Relaxed structures: SrTiO3

In SrTiO3, one Ti atom in 8 was replaced by Na or Mn. All runs used one cell of 40 atoms, in which the atoms and the lattice relaxed.

Na substituting for Ti in SrTiO3 (I4/mcm), 1 in 8, spin-polarized, relaxed in r2SCAN:
{"group": "I4/m", "cell": {"a": 7.864, "c": 15.872}, "sites": [["Na", "2a", 0, 0, 0], ["O", "4e", 0, 0, 0.1378], ["O", "4e", 0, 0, 0.3789], ["O", "8g", 0, 0.5, 0.1264], ["O", "8h", 0.0282, 0.7512, 0.5], ["O", "8h", 0.0337, 0.7326, 0], ["O", "16i", 0.0147, 0.2517, 0.2544], ["Sr", "16i", 0.2444, 0.2461, 0.125], ["Ti", "2b", 0, 0, 0.5], ["Ti", "4c", 0, 0.5, 0], ["Ti", "4d", 0, 0.5, 0.25], ["Ti", "4e", 0, 0, 0.2518]]}

Na substituting for Ti in SrTiO3 (I4/mcm), 1 in 8, spin-polarized, relaxed in PBEsol (doubtful):
{"group": "I4/m", "cell": {"a": 7.827, "c": 15.807}, "sites": [["Na", "2a", 0, 0, 0], ["O", "4e", 0, 0, 0.1375], ["O", "4e", 0, 0, 0.3787], ["O", "8g", 0, 0.5, 0.1264], ["O", "8h", 0.0333, 0.7515, 0.5], ["O", "8h", 0.0387, 0.7324, 0], ["O", "16i", 0.0163, 0.2516, 0.2549], ["Sr", "16i", 0.2446, 0.2461, 0.1242], ["Ti", "2b", 0, 0, 0.5], ["Ti", "4c", 0, 0.5, 0], ["Ti", "4d", 0, 0.5, 0.25], ["Ti", "4e", 0, 0, 0.2516]]}

Mn substituting for Ti in SrTiO3 (I4/mcm), 1 in 8, spin-polarized, relaxed in r2SCAN:
{"group": "I4/m", "cell": {"a": 7.778, "c": 15.59}, "sites": [["Mn", "2a", 0, 0, 0], ["O", "4e", 0, 0, 0.122], ["O", "4e", 0, 0, 0.3743], ["O", "8g", 0, 0.5, 0.1247], ["O", "8h", 0.0088, 0.754, 0], ["O", "8h", 0.0088, 0.7499, 0.5], ["O", "16i", 0.0177, 0.2499, 0.2493], ["Sr", "16i", 0.2477, 0.752, 0.124], ["Ti", "2b", 0, 0, 0.5], ["Ti", "4c", 0, 0.5, 0], ["Ti", "4d", 0, 0.5, 0.25], ["Ti", "4e", 0, 0, 0.2499]]}

Mn substituting for Ti in SrTiO3 (I4/mcm), 1 in 8, spin-polarized, relaxed in PBEsol:
{"group": "I4/m", "cell": {"a": 7.735, "c": 15.541}, "sites": [["Mn", "2a", 0, 0, 0], ["O", "4e", 0, 0, 0.1219], ["O", "4e", 0, 0, 0.3742], ["O", "8g", 0, 0.5, 0.1248], ["O", "8h", 0.0136, 0.7542, 0], ["O", "8h", 0.0138, 0.7499, 0.5], ["O", "16i", 0.0259, 0.2499, 0.2492], ["Sr", "16i", 0.2479, 0.7518, 0.1238], ["Ti", "2b", 0, 0, 0.5], ["Ti", "4c", 0, 0.5, 0], ["Ti", "4d", 0, 0.5, 0.25], ["Ti", "4e", 0, 0, 0.2495]]}
